Relaxed structures: TaNbNiAl5

In TaNbNiAl5, every Nb atom was replaced by Co or W. Each began in the structure of TaNbNiAl5, and the atoms and the lattice relaxed within its symmetry.

TaNbNiAl5 (Pmm2), relaxed in PBEsol (our DFT code):
{"group": "Pmm2", "cell": {"a": 3.75, "b": 3.785, "c": 8.506}, "sites": [["Al", "1a", 0, 0, 0.4721], ["Al", "1b", 0, 0.5, 0.7493], ["Al", "1c", 0.5, 0, 0.2484], ["Al", "1c", 0.5, 0, 0.7483], ["Al", "1d", 0.5, 0.5, 0.029], ["Nb", "1a", 0, 0, 0.0002], ["Ni", "1b", 0, 0.5, 0.2568], ["Ta", "1d", 0.5, 0.5, 0.4959]]}

TaNbNiAl5 (Pmm2), relaxed in optPBE-vdW (VASP):
{"group": "Pmm2", "cell": {"a": 3.786, "b": 3.814, "c": 8.647}, "sites": [["Al", "1a", 0, 0, 0.4703], ["Al", "1b", 0, 0.5, 0.7494], ["Al", "1c", 0.5, 0, 0.2486], ["Al", "1c", 0.5, 0, 0.7488], ["Al", "1d", 0.5, 0.5, 0.03], ["Nb", "1a", 0, 0, 0.9987], ["Ni", "1b", 0, 0.5, 0.2555], ["Ta", "1d", 0.5, 0.5, 0.4987]]}

TaNbNiAl5 (Pmm2), relaxed in HSE06 (our DFT code):
{"group": "Pmm2", "cell": {"a": 3.748, "b": 3.785, "c": 8.581}, "sites": [["Al", "1a", 0, 0, 0.4691], ["Al", "1b", 0, 0.5, 0.7494], ["Al", "1c", 0.5, 0, 0.2476], ["Al", "1c", 0.5, 0, 0.7486], ["Al", "1d", 0.5, 0.5, 0.0304], ["Nb", "1a", 0, 0, 0.9988], ["Ni", "1b", 0, 0.5, 0.2582], ["Ta", "1d", 0.5, 0.5, 0.4981]]}

TaCoNiAl5 (Pmm2), relaxed in PBEsol (our DFT code):
{"group": "Pmm2", "cell": {"a": 3.59, "b": 3.793, "c": 8.081}, "sites": [["Al", "1a", 0, 0, 0.4738], ["Al", "1b", 0, 0.5, 0.769], ["Al", "1c", 0.5, 0, 0.2357], ["Al", "1c", 0.5, 0, 0.767], ["Al", "1d", 0.5, 0.5, 0.0215], ["Co", "1a", 0, 0, 0.9875], ["Ni", "1b", 0, 0.5, 0.2398], ["Ta", "1d", 0.5, 0.5, 0.5056]]}

TaCoNiAl5 (Pmm2), relaxed in optPBE-vdW (VASP):
{"group": "Pmm2", "cell": {"a": 3.637, "b": 3.818, "c": 8.214}, "sites": [["Al", "1a", 0, 0, 0.4723], ["Al", "1b", 0, 0.5, 0.7695], ["Al", "1c", 0.5, 0, 0.2365], ["Al", "1c", 0.5, 0, 0.7673], ["Al", "1d", 0.5, 0.5, 0.022], ["Co", "1a", 0, 0, 0.9851], ["Ni", "1b", 0, 0.5, 0.2395], ["Ta", "1d", 0.5, 0.5, 0.5077]]}

TaCoNiAl5 (Pmm2), relaxed in HSE06 (our DFT code):
{"group": "Pmm2", "cell": {"a": 3.582, "b": 3.777, "c": 8.176}, "sites": [["Al", "1a", 0, 0, 0.4717], ["Al", "1b", 0, 0.5, 0.7712], ["Al", "1c", 0.5, 0, 0.2359], ["Al", "1c", 0.5, 0, 0.7699], ["Al", "1d", 0.5, 0.5, 0.0231], ["Co", "1a", 0, 0, 0.9829], ["Ni", "1b", 0, 0.5, 0.2379], ["Ta", "1d", 0.5, 0.5, 0.5075]]}

TaWNiAl5 (Pmm2), relaxed in PBEsol (our DFT code):
{"group": "Pmm2", "cell": {"a": 3.686, "b": 3.745, "c": 8.46}, "sites": [["Al", "1a", 0, 0, 0.469], ["Al", "1b", 0, 0.5, 0.754], ["Al", "1c", 0.5, 0, 0.2466], ["Al", "1c", 0.5, 0, 0.755], ["Al", "1d", 0.5, 0.5, 0.0289], ["Ni", "1b", 0, 0.5, 0.2468], ["Ta", "1d", 0.5, 0.5, 0.5028], ["W", "1a", 0, 0, 0.9969]]}

TaWNiAl5 (Pmm2), relaxed in optPBE-vdW (VASP):
{"group": "Pmm2", "cell": {"a": 3.719, "b": 3.78, "c": 8.591}, "sites": [["Al", "1a", 0, 0, 0.4675], ["Al", "1b", 0, 0.5, 0.7543], ["Al", "1c", 0.5, 0, 0.2463], ["Al", "1c", 0.5, 0, 0.7553], ["Al", "1d", 0.5, 0.5, 0.0301], ["Ni", "1b", 0, 0.5, 0.247], ["Ta", "1d", 0.5, 0.5, 0.5046], ["W", "1a", 0, 0, 0.9949]]}

TaWNiAl5 (Pmm2), relaxed in HSE06 (our DFT code):
{"group": "Pmm2", "cell": {"a": 3.659, "b": 3.755, "c": 8.555}, "sites": [["Al", "1a", 0, 0, 0.4661], ["Al", "1b", 0, 0.5, 0.755], ["Al", "1c", 0.5, 0, 0.245], ["Al", "1c", 0.5, 0, 0.7561], ["Al", "1d", 0.5, 0.5, 0.0309], ["Ni", "1b", 0, 0.5, 0.2467], ["Ta", "1d", 0.5, 0.5, 0.5055], ["W", "1a", 0, 0, 0.9948]]}

TaCoNiAl5 (Pmm2), held on the lattice of TaNbNiAl5, relaxed in r2SCAN (our DFT code):
{"group": "Pmm2", "cell": {"a": 3.759, "b": 3.796, "c": 8.526}, "sites": [["Al", "1a", 0, 0, 0.4661], ["Al", "1b", 0, 0.5, 0.771], ["Al", "1c", 0.5, 0, 0.2399], ["Al", "1c", 0.5, 0, 0.7708], ["Al", "1d", 0.5, 0.5, 0.0229], ["Co", "1a", 0, 0, 0.9817], ["Ni", "1b", 0, 0.5, 0.2386], ["Ta", "1d", 0.5, 0.5, 0.5092]]}

TaCoNiAl5 (Pmm2), held on the lattice of TaNbNiAl5, relaxed in PBEsol (our DFT code):
{"group": "Pmm2", "cell": {"a": 3.75, "b": 3.785, "c": 8.506}, "sites": [["Al", "1a", 0, 0, 0.4671], ["Al", "1b", 0, 0.5, 0.7695], ["Al", "1c", 0.5, 0, 0.2408], ["Al", "1c", 0.5, 0, 0.7689], ["Al", "1d", 0.5, 0.5, 0.0235], ["Co", "1a", 0, 0, 0.9817], ["Ni", "1b", 0, 0.5, 0.2393], ["Ta", "1d", 0.5, 0.5, 0.5092]]}

TaCoNiAl5 (Pmm2), held on the lattice of TaNbNiAl5, relaxed in optPBE-vdW (VASP):
{"group": "Pmm2", "cell": {"a": 3.786, "b": 3.814, "c": 8.648}, "sites": [["Al", "1a", 0, 0, 0.4661], ["Al", "1b", 0, 0.5, 0.7698], ["Al", "1c", 0.5, 0, 0.242], ["Al", "1c", 0.5, 0, 0.7693], ["Al", "1d", 0.5, 0.5, 0.0246], ["Co", "1a", 0, 0, 0.9781], ["Ni", "1b", 0, 0.5, 0.2389], ["Ta", "1d", 0.5, 0.5, 0.5113]]}

TaCoNiAl5 (Pmm2), held on the lattice of TaNbNiAl5, relaxed in HSE06 (our DFT code):
{"group": "Pmm2", "cell": {"a": 3.749, "b": 3.786, "c": 8.581}, "sites": [["Al", "1a", 0, 0, 0.4667], ["Al", "1b", 0, 0.5, 0.7722], ["Al", "1c", 0.5, 0, 0.2409], ["Al", "1c", 0.5, 0, 0.7721], ["Al", "1d", 0.5, 0.5, 0.0249], ["Co", "1a", 0, 0, 0.9759], ["Ni", "1b", 0, 0.5, 0.2377], ["Ta", "1d", 0.5, 0.5, 0.5096]]}
